Relaxed structures: Mn3Co4Pt

Shear strain was applied to Mn3Co4Pt between [100] and [001]. The strain is the decrease of the right angle between them, in hundredths of a radian. Only the atoms relaxed in the strained cells.

Mn3Co4Pt (P-4m2), +1.5% shear strain between [100] and [001], spin-polarized, relaxed in PBEsol (VASP) (doubtful):
{"group": "Pm", "cell": {"a": 3.576, "b": 3.576, "c": 7.074, "beta": 90.86}, "sites": [["Co", "1a", 0.5018, 0, 0.2324], ["Co", "1a", 0.9997, 0, 0], ["Co", "1b", 0.5005, 0.5, 0], ["Co", "1b", 0.9993, 0.5, 0.7677], ["Mn", "1a", 0.0001, 0, 0.5], ["Mn", "1a", 0.4987, 0, 0.7626], ["Mn", "1b", 0.9996, 0.5, 0.2374], ["Pt", "1b", 0.5003, 0.5, 0.5]]}
